Relaxed structures: In2Ga2PAs3

In In2Ga2PAs3, one P atom in 4 was replaced by C or Si. All runs used one cell of 32 atoms, in which the atoms and the lattice relaxed.

In2Ga2PAs3 (C2), relaxed in GAM (VASP):
{"group": "C2", "cell": {"a": 13.264, "b": 5.984, "c": 5.982, "beta": 116.59}, "sites": [["As", "2a", 0, 0.9759, 0], ["As", "4c", 0.2499, 0.0001, 0.7256], ["Ga", "4c", 0.1214, 0.7422, 0.3809], ["In", "4c", 0.1229, 0.2584, 0.8662], ["P", "2b", 0, 0.5226, 0.5]]}

In2Ga2PAs3 (C2), relaxed in r2SCAN+D3(BJ)+SOC (our DFT code):
{"group": "C2", "cell": {"a": 12.885, "b": 5.822, "c": 5.82, "beta": 116.64}, "sites": [["As", "2a", 0, 0.9737, 0], ["As", "4c", 0.25, 0.9998, 0.7238], ["Ga", "4c", 0.1225, 0.7446, 0.3792], ["In", "4c", 0.1233, 0.2561, 0.8686], ["P", "2b", 0, 0.5254, 0.5]]}

C substituting for P in In2Ga2PAs3 (C2), 1 in 4, relaxed in r2SCAN (our DFT code):
32
Lattice="-2.5974 -5.7908 5.1678 -2.5974 5.7908 5.1678 -7.6845 0 -10.2819" pbc="T T T"
As -6.46 -0.017 -6.184
Ga -8.36 1.478 -5.804
As -10.221 -5.639 -5.072
Ga -5.668 -1.248 -4.166
As -7.59 -2.832 -3.952
As -7.608 2.838 -3.922
In -9.682 -1.465 -3.179
In -9.62 4.293 -3.097
C -5.141 -0.165 -2.557
In -6.809 1.224 -1.974
In -7.057 -4.358 -1.898
As -9.017 0.016 -1.133
Ga -4.614 -1.248 -0.948
Ga -10.891 1.515 -0.632
As -6.492 3.044 0
As -6.387 -2.746 0.053
Ga -8.351 -1.442 0.711
Ga -1.922 1.478 0.69
As -3.822 -0.017 1.07
In -6.07 -4.566 2.028
In -5.822 1.432 1.952
P -7.738 -0.149 2.611
P -1.299 2.747 2.584
In -3.259 -1.498 3.15
In -3.197 4.326 3.233
As -5.272 -2.953 3.975
As -5.29 2.959 4.006
Ga -7.126 -1.442 4.51
As -2.658 0.151 5.126
Ga -4.586 1.515 5.854
As -6.46 0.016 6.354
P -3.896 2.753 7.752

C substituting for P in In2Ga2PAs3 (C2), 1 in 4, relaxed in PBEsol (our DFT code):
32
Lattice="-2.5869 -5.7715 5.1513 -2.5869 5.7715 5.1513 -7.6621 0 -10.2534" pbc="T T T"
As -6.438 -0.021 -6.165
Ga -8.334 1.473 -5.793
As -10.187 -5.623 -5.058
Ga -5.648 -1.241 -4.151
As -7.561 -2.82 -3.942
As -7.583 2.825 -3.909
In -9.651 -1.46 -3.174
In -9.588 4.277 -3.089
C -5.125 -0.157 -2.551
In -6.785 1.217 -1.972
In -7.034 -4.343 -1.893
As -8.984 0.015 -1.134
Ga -4.601 -1.241 -0.952
Ga -10.853 1.511 -0.636
As -6.479 3.032 -0.007
As -6.357 -2.74 0.056
Ga -8.321 -1.438 0.709
Ga -1.915 1.473 0.69
As -3.811 -0.021 1.063
In -5.802 1.429 1.942
In -6.051 -4.554 2.021
P -7.711 -0.144 2.6
P -1.293 2.742 2.576
In -3.248 -1.494 3.139
In -3.185 4.311 3.224
As -5.253 -2.947 3.958
As -5.274 2.951 3.991
Ga -7.102 -1.438 4.492
As -2.649 0.149 5.107
Ga -4.57 1.511 5.836
As -6.439 0.015 6.335
P -3.88 2.747 7.727

C substituting for P in In2Ga2PAs3 (C2), 1 in 4, relaxed in GAM (VASP):
32
Lattice="-2.6615 -5.9293 5.2914 -2.6615 5.9293 5.2914 -7.8844 0 -10.5328" pbc="T T T"
As -6.626 -0.016 -6.359
Ga -8.574 1.531 -5.967
As -10.499 -5.786 -5.211
Ga -5.817 -1.28 -4.272
As -7.799 -2.911 -4.044
As -7.81 2.917 -4.017
In -9.94 -1.519 -3.244
In -9.889 4.387 -3.181
C -5.273 -0.165 -2.621
In -7.226 -4.477 -1.957
In -6.992 1.248 -2.04
As -9.252 0.013 -1.17
Ga -4.729 -1.28 -0.97
Ga -11.185 1.561 -0.676
As -6.568 -2.828 0.048
As -6.639 3.101 0.002
Ga -8.558 -1.454 0.749
Ga -1.971 1.531 0.726
As -3.92 -0.016 1.118
In -5.982 1.452 2.007
In -6.215 -4.681 2.09
P -1.331 2.828 2.646
P -7.934 -0.132 2.671
In -3.318 -1.543 3.231
In -3.268 4.41 3.294
As -5.397 -3.012 4.067
As -5.409 3.019 4.094
Ga -7.311 -1.454 4.592
As -2.708 0.143 5.261
Ga -4.684 1.561 6.017
As -6.617 0.013 6.511
P -3.992 2.837 7.937

C substituting for P in In2Ga2PAs3 (C2), 1 in 4, relaxed in r2SCAN+D3(BJ)+SOC (our DFT code):
32
Lattice="-2.5889 -5.7574 5.1428 -2.5889 5.7574 5.1428 -7.6498 0 -10.2274" pbc="T T T"
As -6.432 -0.016 -6.15
Ga -8.326 1.467 -5.771
As -10.177 -5.605 -5.042
Ga -5.643 -1.243 -4.144
As -7.557 -2.812 -3.929
As -7.576 2.823 -3.898
In -9.643 -1.457 -3.161
In -9.58 4.266 -3.077
C -5.119 -0.162 -2.542
In -6.78 1.216 -1.96
In -7.029 -4.335 -1.885
As -8.979 0.018 -1.125
Ga -4.596 -1.243 -0.941
Ga -10.846 1.505 -0.624
As -6.469 3.029 0.001
As -6.359 -2.729 0.057
Ga -8.317 -1.436 0.71
Ga -1.913 1.467 0.687
As -3.806 -0.016 1.066
In -5.799 1.423 1.943
In -6.047 -4.542 2.019
P -7.708 -0.146 2.601
P -1.294 2.733 2.571
In -3.247 -1.491 3.136
In -3.185 4.3 3.219
As -5.252 -2.935 3.956
As -5.27 2.945 3.987
Ga -7.099 -1.436 4.491
As -2.651 0.152 5.1
Ga -4.57 1.505 5.825
As -6.437 0.018 6.326
P -3.883 2.738 7.714

C substituting for P in In2Ga2PAs3 (C2), 1 in 4, relaxed in HSE06 (our DFT code):
32
Lattice="-2.6038 -5.7949 5.1885 -2.6038 5.7949 5.1885 -7.6638 0 -10.3031" pbc="T T T"
As -6.44 -0.02 -6.198
Ga -8.344 1.48 -5.811
As -10.208 -5.652 -5.072
Ga -5.654 -1.245 -4.167
As -7.579 -2.835 -3.948
As -7.599 2.839 -3.917
In -9.67 -1.467 -3.174
In -9.608 4.297 -3.09
C -5.134 -0.154 -2.557
In -6.8 1.227 -1.971
In -7.05 -4.362 -1.896
As -9.005 0.013 -1.129
Ga -4.614 -1.245 -0.948
Ga -10.882 1.517 -0.618
As -6.488 3.037 0.012
As -6.383 -2.758 0.062
Ga -8.346 -1.44 0.729
Ga -1.924 1.48 0.696
As -3.828 -0.02 1.083
In -6.072 -4.568 2.045
In -5.821 1.433 1.97
P -7.738 -0.141 2.631
P -1.302 2.756 2.594
In -3.263 -1.498 3.164
In -3.202 4.328 3.248
As -5.273 -2.956 3.991
As -5.292 2.96 4.022
Ga -7.13 -1.44 4.533
As -2.664 0.143 5.146
Ga -4.593 1.517 5.88
As -6.471 0.013 6.391
P -3.906 2.762 7.783

Si substituting for P in In2Ga2PAs3 (C2), 1 in 4, relaxed in r2SCAN (our DFT code):
32
Lattice="-2.6178 -5.8406 5.2179 -2.6178 5.8406 5.2179 -7.8312 0 -10.4247" pbc="T T T"
As -6.6 -0.001 -6.412
Ga -8.482 1.503 -5.911
As -10.407 0.148 -5.181
Ga -5.909 -1.421 -4.528
As -7.78 -2.947 -4.059
As -7.777 2.939 -4.042
In -9.847 4.356 -3.265
In -9.81 -1.505 -3.212
Si -5.225 -0.172 -2.603
In -7.145 -4.406 -1.958
In -7.148 1.419 -1.982
As -9.224 0.017 -1.151
Ga -4.54 -1.421 -0.679
Ga -11.149 1.473 -0.693
As -6.518 -2.762 0.013
As -6.549 3.078 -0.002
Ga -8.477 -1.425 0.704
Ga -1.967 1.503 0.704
As -3.849 -0.001 1.206
In -5.918 -4.422 1.993
In -5.922 1.434 1.969
P -7.842 -0.146 2.614
P -1.309 2.776 2.609
In -3.257 4.336 3.223
In -3.22 -1.485 3.276
As -5.29 -2.901 4.053
As -5.286 2.894 4.07
Ga -7.207 -1.425 4.525
As -2.66 -5.693 5.192
Ga -4.536 1.473 5.922
As -6.461 0.017 6.379
P -3.927 2.769 7.827

Si substituting for P in In2Ga2PAs3 (C2), 1 in 4, relaxed in PBEsol (our DFT code):
32
Lattice="-2.6091 -5.8214 5.2012 -2.6091 5.8214 5.2012 -7.8107 0 -10.3944" pbc="T T T"
As -6.58 -0.001 -6.398
Ga -8.456 1.5 -5.897
As -10.373 0.144 -5.165
Ga -5.894 -1.416 -4.515
As -7.758 -2.94 -4.047
As -7.755 2.93 -4.028
In -9.821 4.341 -3.259
In -9.78 -1.503 -3.201
Si -5.21 -0.17 -2.597
In -7.122 -4.392 -1.953
In -7.126 1.413 -1.978
As -9.195 0.018 -1.149
Ga -4.526 -1.416 -0.678
Ga -11.12 1.467 -0.696
As -6.496 -2.754 0.013
As -6.533 3.067 -0.005
Ga -8.451 -1.419 0.701
Ga -1.963 1.5 0.703
As -3.84 -0.001 1.204
In -5.903 -4.408 1.986
In -5.907 1.43 1.961
P -7.819 -0.142 2.605
P -1.305 2.771 2.601
In -3.249 4.319 3.209
In -3.208 -1.48 3.267
As -5.274 -2.891 4.036
As -5.271 2.881 4.055
Ga -7.187 -1.419 4.508
As -2.656 -5.677 5.173
Ga -4.518 1.467 5.905
As -6.443 0.018 6.359
P -3.914 2.764 7.802

Si substituting for P in In2Ga2PAs3 (C2), 1 in 4, relaxed in GAM (VASP):
32
Lattice="-2.6799 -5.9759 5.3398 -2.6799 5.9759 5.3398 -8.0209 0 -10.6703" pbc="T T T"
As -6.758 -0.001 -6.572
Ga -8.695 1.553 -6.07
As -10.664 0.14 -5.307
Ga -6.047 -1.441 -4.62
As -7.973 -3.013 -4.147
As -7.971 3.006 -4.127
In -10.061 -1.553 -3.286
In -10.094 4.444 -3.333
Si -5.35 -0.16 -2.665
In -7.308 -4.523 -2.015
In -7.309 1.434 -2.04
As -9.442 0.014 -1.191
Ga -4.654 -1.441 -0.711
Ga -11.418 1.523 -0.732
As -6.676 -2.842 0.015
As -6.705 3.134 -0.005
Ga -8.677 -1.445 0.74
Ga -2.006 1.553 0.74
As -3.943 -0.001 1.242
In -6.071 -4.542 2.049
In -6.073 1.452 2.025
P -8.03 -0.134 2.675
P -1.34 2.855 2.67
In -3.286 -1.532 3.342
In -3.319 4.423 3.295
As -5.41 -2.97 4.136
As -5.407 2.963 4.156
Ga -7.383 -1.445 4.609
As -2.717 -5.835 5.317
Ga -4.643 1.523 6.081
As -6.619 0.014 6.54
P -4.02 2.85 8.01

Si substituting for P in In2Ga2PAs3 (C2), 1 in 4, relaxed in r2SCAN+D3(BJ)+SOC (our DFT code):
32
Lattice="-2.601 -5.8088 5.1893 -2.601 5.8088 5.1893 -7.8064 0 -10.3805" pbc="T T T"
As -6.577 -0.001 -6.388
Ga -8.449 1.495 -5.89
As -10.364 0.146 -5.163
Ga -5.891 -1.413 -4.512
As -7.749 -2.934 -4.047
As -7.745 2.924 -4.03
In -9.808 4.333 -3.26
In -9.768 -1.498 -3.205
Si -5.204 -0.173 -2.596
In -7.114 -4.383 -1.956
In -7.119 1.414 -1.98
As -9.183 0.016 -1.153
Ga -4.516 -1.413 -0.679
Ga -11.101 1.464 -0.702
As -6.488 -2.747 0.005
As -6.521 3.062 -0.007
Ga -8.437 -1.416 0.692
Ga -1.958 1.495 0.699
As -3.83 -0.001 1.197
In -5.89 -4.395 1.978
In -5.895 1.426 1.954
P -7.805 -0.146 2.594
P -1.301 2.761 2.595
In -3.241 4.311 3.203
In -3.201 -1.475 3.259
As -5.263 -2.884 4.028
As -5.259 2.875 4.045
Ga -7.172 -1.416 4.495
As -2.645 -5.663 5.161
Ga -4.508 1.464 5.89
As -6.426 0.016 6.34
P -3.902 2.754 7.784

Si substituting for P in In2Ga2PAs3 (C2), 1 in 4, relaxed in HSE06 (our DFT code):
32
Lattice="-2.6136 -5.8433 5.2182 -2.6136 5.8433 5.2182 -7.8762 0 -10.4543" pbc="T T T"
As -6.632 -0.001 -6.442
Ga -8.522 1.504 -5.938
As -10.449 0.139 -5.209
Ga -5.947 -1.424 -4.551
As -7.817 -2.954 -4.074
As -7.811 2.943 -4.062
In -9.884 4.359 -3.291
In -9.846 -1.507 -3.238
Si -5.245 -0.17 -2.618
In -7.169 -4.411 -1.978
In -7.179 1.429 -2.004
As -9.248 0.015 -1.181
Ga -4.543 -1.424 -0.685
Ga -11.182 1.474 -0.722
As -6.538 -2.771 -0.006
As -6.566 3.073 -0.012
Ga -8.498 -1.422 0.685
Ga -1.968 1.504 0.701
As -3.858 -0.001 1.205
In -5.925 -4.414 1.986
In -5.934 1.432 1.96
P -7.859 -0.14 2.6
P -1.307 2.784 2.609
In -3.257 4.337 3.221
In -3.22 -1.484 3.273
As -5.293 -2.9 4.044
As -5.286 2.889 4.057
Ga -7.219 -1.422 4.516
As -2.654 -5.704 5.191
Ga -4.535 1.474 5.923
As -6.47 0.015 6.382
P -3.92 2.778 7.827
